Relaxed structures: HfNi2Si2

Hydrostatic pressure was applied to HfNi2Si2. The atoms and the lattice relaxed at each pressure.

HfNi2Si2 (I4/mmm), relaxed in r2SCAN-L (VASP):
{"group": "I4/mmm", "cell": {"a": 3.726, "c": 9.659}, "sites": [["Hf", "2a", 0, 0, 0], ["Ni", "4d", 0, 0.5, 0.25], ["Si", "4e", 0, 0, 0.3817]]}

HfNi2Si2 (I4/mmm), at 5 GPa, relaxed in r2SCAN (our DFT code):
{"group": "I4/mmm", "cell": {"a": 3.688, "c": 9.568}, "sites": [["Hf", "2a", 0, 0, 0], ["Ni", "4d", 0, 0.5, 0.25], ["Si", "4e", 0, 0, 0.381]]}

HfNi2Si2 (I4/mmm), at 5 GPa, relaxed in PBEsol (our DFT code):
{"group": "I4/mmm", "cell": {"a": 3.675, "c": 9.558}, "sites": [["Hf", "2a", 0, 0, 0], ["Ni", "4d", 0, 0.5, 0.25], ["Si", "4e", 0, 0, 0.3812]]}

HfNi2Si2 (I4/mmm), at 5 GPa, relaxed in LDA (VASP):
{"group": "I4/mmm", "cell": {"a": 3.654, "c": 9.477}, "sites": [["Hf", "2a", 0, 0, 0], ["Ni", "4d", 0, 0.5, 0.25], ["Si", "4e", 0, 0, 0.3809]]}

HfNi2Si2 (I4/mmm), at 5 GPa, relaxed in r2SCAN-L (VASP):
{"group": "I4/mmm", "cell": {"a": 3.69, "c": 9.6}, "sites": [["Hf", "2a", 0, 0, 0], ["Ni", "4d", 0, 0.5, 0.25], ["Si", "4e", 0, 0, 0.3821]]}

HfNi2Si2 (I4/mmm), at 5 GPa, relaxed in r2SCAN+rVV10 (our DFT code):
{"group": "I4/mmm", "cell": {"a": 3.679, "c": 9.552}, "sites": [["Hf", "2a", 0, 0, 0], ["Ni", "4d", 0, 0.5, 0.25], ["Si", "4e", 0, 0, 0.381]]}

HfNi2Si2 (I4/mmm), at 5 GPa, relaxed in HSE06 (our DFT code):
{"group": "I4/mmm", "cell": {"a": 3.707, "c": 9.481}, "sites": [["Hf", "2a", 0, 0, 0], ["Ni", "4d", 0, 0.5, 0.25], ["Si", "4e", 0, 0, 0.3796]]}

HfNi2Si2 (I4/mmm), at 5 GPa, relaxed in HSEsol (our DFT code):
{"group": "I4/mmm", "cell": {"a": 3.679, "c": 9.424}, "sites": [["Hf", "2a", 0, 0, 0], ["Ni", "4d", 0, 0.5, 0.25], ["Si", "4e", 0, 0, 0.3794]]}

HfNi2Si2 (I4/mmm), at 10 GPa, relaxed in r2SCAN (our DFT code):
{"group": "I4/mmm", "cell": {"a": 3.656, "c": 9.52}, "sites": [["Hf", "2a", 0, 0, 0], ["Ni", "4d", 0, 0.5, 0.25], ["Si", "4e", 0, 0, 0.3814]]}

HfNi2Si2 (I4/mmm), at 10 GPa, relaxed in PBEsol (our DFT code):
{"group": "I4/mmm", "cell": {"a": 3.643, "c": 9.512}, "sites": [["Hf", "2a", 0, 0, 0], ["Ni", "4d", 0, 0.5, 0.25], ["Si", "4e", 0, 0, 0.3817]]}

HfNi2Si2 (I4/mmm), at 10 GPa, relaxed in LDA (VASP):
{"group": "I4/mmm", "cell": {"a": 3.623, "c": 9.431}, "sites": [["Hf", "2a", 0, 0, 0], ["Ni", "4d", 0, 0.5, 0.25], ["Si", "4e", 0, 0, 0.3813]]}

HfNi2Si2 (I4/mmm), at 10 GPa, relaxed in r2SCAN-L (VASP):
{"group": "I4/mmm", "cell": {"a": 3.658, "c": 9.547}, "sites": [["Hf", "2a", 0, 0, 0], ["Ni", "4d", 0, 0.5, 0.25], ["Si", "4e", 0, 0, 0.3824]]}

HfNi2Si2 (I4/mmm), at 10 GPa, relaxed in r2SCAN+rVV10 (our DFT code):
{"group": "I4/mmm", "cell": {"a": 3.647, "c": 9.504}, "sites": [["Hf", "2a", 0, 0, 0], ["Ni", "4d", 0, 0.5, 0.25], ["Si", "4e", 0, 0, 0.3815]]}

HfNi2Si2 (I4/mmm), at 10 GPa, relaxed in HSE06 (our DFT code):
{"group": "I4/mmm", "cell": {"a": 3.674, "c": 9.43}, "sites": [["Hf", "2a", 0, 0, 0], ["Ni", "4d", 0, 0.5, 0.25], ["Si", "4e", 0, 0, 0.38]]}

HfNi2Si2 (I4/mmm), at 10 GPa, relaxed in HSEsol (our DFT code):
{"group": "I4/mmm", "cell": {"a": 3.649, "c": 9.375}, "sites": [["Hf", "2a", 0, 0, 0], ["Ni", "4d", 0, 0.5, 0.25], ["Si", "4e", 0, 0, 0.3798]]}

HfNi2Si2 (I4/mmm), at 15 GPa, relaxed in r2SCAN (our DFT code):
{"group": "I4/mmm", "cell": {"a": 3.626, "c": 9.476}, "sites": [["Hf", "2a", 0, 0, 0], ["Ni", "4d", 0, 0.5, 0.25], ["Si", "4e", 0, 0, 0.3818]]}

HfNi2Si2 (I4/mmm), at 15 GPa, relaxed in PBEsol (our DFT code):
{"group": "I4/mmm", "cell": {"a": 3.613, "c": 9.47}, "sites": [["Hf", "2a", 0, 0, 0], ["Ni", "4d", 0, 0.5, 0.25], ["Si", "4e", 0, 0, 0.3821]]}

HfNi2Si2 (I4/mmm), at 15 GPa, relaxed in LDA (VASP):
{"group": "I4/mmm", "cell": {"a": 3.596, "c": 9.39}, "sites": [["Hf", "2a", 0, 0, 0], ["Ni", "4d", 0, 0.5, 0.25], ["Si", "4e", 0, 0, 0.3817]]}

HfNi2Si2 (I4/mmm), at 15 GPa, relaxed in r2SCAN-L (VASP):
{"group": "I4/mmm", "cell": {"a": 3.629, "c": 9.498}, "sites": [["Hf", "2a", 0, 0, 0], ["Ni", "4d", 0, 0.5, 0.25], ["Si", "4e", 0, 0, 0.3828]]}

HfNi2Si2 (I4/mmm), at 15 GPa, relaxed in r2SCAN+rVV10 (our DFT code):
{"group": "I4/mmm", "cell": {"a": 3.618, "c": 9.46}, "sites": [["Hf", "2a", 0, 0, 0], ["Ni", "4d", 0, 0.5, 0.25], ["Si", "4e", 0, 0, 0.3818]]}

HfNi2Si2 (I4/mmm), at 15 GPa, relaxed in HSE06 (our DFT code):
{"group": "I4/mmm", "cell": {"a": 3.645, "c": 9.382}, "sites": [["Hf", "2a", 0, 0, 0], ["Ni", "4d", 0, 0.5, 0.25], ["Si", "4e", 0, 0, 0.3804]]}

HfNi2Si2 (I4/mmm), at 15 GPa, relaxed in HSEsol (our DFT code):
{"group": "I4/mmm", "cell": {"a": 3.622, "c": 9.329}, "sites": [["Hf", "2a", 0, 0, 0], ["Ni", "4d", 0, 0.5, 0.25], ["Si", "4e", 0, 0, 0.3802]]}

HfNi2Si2 (I4/mmm), at 20 GPa, relaxed in r2SCAN (our DFT code):
{"group": "I4/mmm", "cell": {"a": 3.599, "c": 9.435}, "sites": [["Hf", "2a", 0, 0, 0], ["Ni", "4d", 0, 0.5, 0.25], ["Si", "4e", 0, 0, 0.3821]]}

HfNi2Si2 (I4/mmm), at 20 GPa, relaxed in PBEsol (our DFT code):
{"group": "I4/mmm", "cell": {"a": 3.586, "c": 9.431}, "sites": [["Hf", "2a", 0, 0, 0], ["Ni", "4d", 0, 0.5, 0.25], ["Si", "4e", 0, 0, 0.3825]]}

HfNi2Si2 (I4/mmm), at 20 GPa, relaxed in LDA (VASP):
{"group": "I4/mmm", "cell": {"a": 3.57, "c": 9.352}, "sites": [["Hf", "2a", 0, 0, 0], ["Ni", "4d", 0, 0.5, 0.25], ["Si", "4e", 0, 0, 0.3821]]}

HfNi2Si2 (I4/mmm), at 20 GPa, relaxed in r2SCAN-L (VASP):
{"group": "I4/mmm", "cell": {"a": 3.602, "c": 9.454}, "sites": [["Hf", "2a", 0, 0, 0], ["Ni", "4d", 0, 0.5, 0.25], ["Si", "4e", 0, 0, 0.3831]]}

HfNi2Si2 (I4/mmm), at 20 GPa, relaxed in r2SCAN+rVV10 (our DFT code):
{"group": "I4/mmm", "cell": {"a": 3.592, "c": 9.42}, "sites": [["Hf", "2a", 0, 0, 0], ["Ni", "4d", 0, 0.5, 0.25], ["Si", "4e", 0, 0, 0.3822]]}

HfNi2Si2 (I4/mmm), at 20 GPa, relaxed in HSE06 (our DFT code):
{"group": "I4/mmm", "cell": {"a": 3.619, "c": 9.337}, "sites": [["Hf", "2a", 0, 0, 0], ["Ni", "4d", 0, 0.5, 0.25], ["Si", "4e", 0, 0, 0.3807]]}

HfNi2Si2 (I4/mmm), at 20 GPa, relaxed in HSEsol (our DFT code):
{"group": "I4/mmm", "cell": {"a": 3.597, "c": 9.286}, "sites": [["Hf", "2a", 0, 0, 0], ["Ni", "4d", 0, 0.5, 0.25], ["Si", "4e", 0, 0, 0.3805]]}
